Relaxed structures: NbVMo2S8

One point defect at a time was put into NbVMo2S8: Nb-on-Mo antisite; V interstitial. The perfect cell has 36 atoms. Its lattice was held, and the atoms relaxed.

A neutral Nb-on-Mo antisite in NbVMo2S8 (P-6m2), 36-atom cell, spin-polarized, relaxed in rVV10:
{"group": "P31m", "cell": {"a": 5.639, "c": 24.517}, "sites": [["Mo", "1a", 0, 0, 0.2525], ["Mo", "2b", "1/3", "2/3", 0.2525], ["Mo", "2b", "1/3", "2/3", 0.7473], ["Nb", "1a", 0, 0, 0.7474], ["Nb", "3c", 0, 0.6667, 0.9999], ["S", "1a", 0, 0, 0.0659], ["S", "1a", 0, 0, 0.4396], ["S", "1a", 0, 0, 0.5607], ["S", "1a", 0, 0, 0.934], ["S", "2b", "1/3", "2/3", 0.0659], ["S", "2b", "1/3", "2/3", 0.4397], ["S", "2b", "1/3", "2/3", 0.5607], ["S", "2b", "1/3", "2/3", 0.934], ["S", "3c", 0, 0.66, 0.8115], ["S", "3c", 0, 0.6602, 0.6833], ["S", "3c", 0, 0.6667, 0.1888], ["S", "3c", 0, 0.6667, 0.3162], ["V", "3c", 0, 0.6668, 0.5002]]}

A neutral V interstitial in NbVMo2S8 (P-6m2), 36-atom cell, spin-polarized, relaxed in rVV10:
{"group": "P31m", "cell": {"a": 5.639, "c": 24.517}, "sites": [["Mo", "1a", 0, 0, 0.2479], ["Mo", "1a", 0, 0, 0.7443], ["Mo", "2b", "1/3", "2/3", 0.2479], ["Mo", "2b", "1/3", "2/3", 0.7441], ["Nb", "1a", 0, 0, 0.9975], ["Nb", "2b", "1/3", "2/3", 0.9966], ["S", "1a", 0, 0, 0.4372], ["S", "1a", 0, 0, 0.558], ["S", "2b", "1/3", "2/3", 0.4372], ["S", "2b", "1/3", "2/3", 0.558], ["S", "3c", 0, 0.3348, 0.0627], ["S", "3c", 0, 0.3353, 0.9298], ["S", "3c", 0, 0.6631, 0.8083], ["S", "3c", 0, 0.6667, 0.3117], ["S", "3c", 0, 0.6667, 0.1843], ["S", "3c", 0, 0.6675, 0.6801], ["V", "1a", 0, 0, 0.8719], ["V", "3c", 0, 0.6666, 0.4974]]}
